Monoclinic Ag4Au5Pd from first principles

Ag4Au5Pd was modelled from Ag9Cu (P2/m) by replacing 55.6% of the Ag by Au in an ordered pattern, then replacing Cu by Pd.

The geometry is from r2SCAN (500 eV cutoff) under symmetry constraints. Values from PBEsol, the machine-learned potential PET-OMat-S and the hybrid HSEsol follow a separate relaxation.

Computing times, on virtual CPUs of a shared AMD EPYC server
Method | k-points | One run
r2SCAN | 5×12×4 | 2 min on 1 CPU
PBEsol | 5×12×4 | 71 s on 1 CPU
r2SCAN+rVV10 | 5×12×4 | 82 s on 1 CPU
HSEsol | 5×11×4 | 70 s on 8 CPUs
HSE06 | 5×11×4 | 2.9 min on 8 CPUs
PET-OMat-S | n/a | under 1 s on 1 CPU
PBEsol+DMFT (w2dynamics) | 12×6×4 | not given
One run is the wall time to compute the 10-atom cell from scratch, at fixed geometry with those k-points, plus any analysis of its bands, orbitals and charges, which differs between methods. DMFT's k-points and times are for primitive cells, which can have fewer atoms, and one run covers its bands and all the iterations of its loop.

HSEsol tends to make a metal's bands too wide and its moments too large, so a GGA is often nearer to measurement. HSEsol is HSE06's screened hybrid on PBEsol in place of PBE. The density of states is a broadened average over interpolated bands, and can be 20% or more from the value at the Fermi level itself.

The crystal is monoclinic (P2/m). Its primitive cell in fractional coordinates:
a, b, c = 7.084, 2.889, 8.692 Å; α, β, γ = 90°, 106.06°, 90°
Pd 0 0 0
Au 0.5 0.5 0.5
Au 0.1016 0.5 0.2949
Au 0.8984 0.5 0.7051
Au 0.2943 0.5 0.9008
Au 0.7057 0.5 0.0992
Ag 0.1979 0 0.5981
Ag 0.8021 0 0.4019
Ag 0.4032 0 0.1981
Ag 0.5968 0 0.8019

Formation energy (eV/atom): r2SCAN gives −0.096, PBEsol gives −0.076, PET-OMat-S gives −0.091
Volume per atom (Å³): r2SCAN gives 17.10, PBEsol gives 16.53, PET-OMat-S gives 17.52, HSEsol gives 16.59
Bulk modulus (GPa): r2SCAN gives 135, PBEsol gives 155, PET-OMat-S gives 115
Density of states at E_F (states/eV per atom): r2SCAN gives 0.29, PBEsol gives 0.31, HSEsol gives 0.22
Shear modulus (GPa): r2SCAN gives 29, PBEsol gives 37, PET-OMat-S gives 24
Debye temperature from elasticity (K): r2SCAN gives 184, PBEsol gives 205, PET-OMat-S gives 168
Highest phonon at Γ (cm⁻¹): PBEsol gives 174, PET-OMat-S gives 157

It has no band gap in r2SCAN. It has none in HSEsol or HSE06 either. Dynamical mean-field theory (PBEsol+DMFT in w2dynamics; U = 5.1 eV and J = 0.7 eV on Pd d) describes the paramagnet at 600 K. Such results depend on U and J. The paramagnet is a Fermi liquid. It has a mass enhancement of 1.0 and no large unscreened d moment.

At 0 K, PBEsol finds no imaginary vibration at the zone centre.